BaMgSiSn2 (I-4m2)

This crystal was modelled from BaMgGaSn2 (I-4m2) by replacing Ga by Si.

Method
r2SCAN: meta-GGA DFT (our DFT code), gave the structure
HSE06: hybrid DFT (our DFT code), relaxed for itself
PBEsol: plane-wave DFT (our DFT code), relaxed for itself

Computing times, on virtual CPUs of a shared AMD EPYC server
Method | k-points | One run
r2SCAN (our DFT code) | 9×9×9 | 89 s on 1 CPU
PBEsol (our DFT code) | 9×9×9 | 48 s on 1 CPU
TASK (VASP) | 9×9×9 | not given
MS2 (VASP) | 9×9×9 | not given
HSE06 (our DFT code) | 7×7×7 | 63 s on 4 CPUs
One run is the wall time to compute the 5-atom cell from scratch, at fixed geometry with those k-points, plus any analysis of its bands, orbitals and charges, which differs between methods.

HSE06 tends to make a metal's bands too wide and its moments too large, so a GGA is often nearer to measurement. The density of states is a broadened average over interpolated bands, and can be 20% or more from the value at the Fermi level itself.

Structure
data_BaMgSiSn2
_symmetry_space_group_name_H-M 'I-4m2'
_symmetry_Int_Tables_number 119
_cell_length_a 4.874
_cell_length_b 4.874
_cell_length_c 12.064
_cell_angle_alpha 90
_cell_angle_beta 90
_cell_angle_gamma 90
loop_
_atom_site_label
_atom_site_fract_x
_atom_site_fract_y
_atom_site_fract_z
Mg1 0.5 0 0.25
Si1 0 0.5 0.25
Sn1 0 0 0.3736
Ba1 0 0 0

Properties
Property | r2SCAN | HSE06 | PBEsol
Formation energy (eV/atom) | −0.297 | −0.263 | −0.317
Volume per atom (Å³) | 28.65 | 28.61 | 27.71
Bulk modulus (GPa) | n/a | 42 | 43
Density of states at E_F (states/eV per atom) | 0.27 | 0.29 | 0.31
Shear modulus (GPa) | n/a | 12 | n/a
Debye temperature from elasticity (K) | n/a | 171 | n/a
Highest phonon at Γ (cm⁻¹) | 234 | 241 | 238

It has no band gap in r2SCAN, and the states at the Fermi level are mainly Sn p and Si p. It has none in HSE06 either. The machine-learned potential SevenNet-0 has no result, as it relaxes the crystal to another structure.

Stability
At 0 K, r2SCAN finds no imaginary vibration at the zone centre.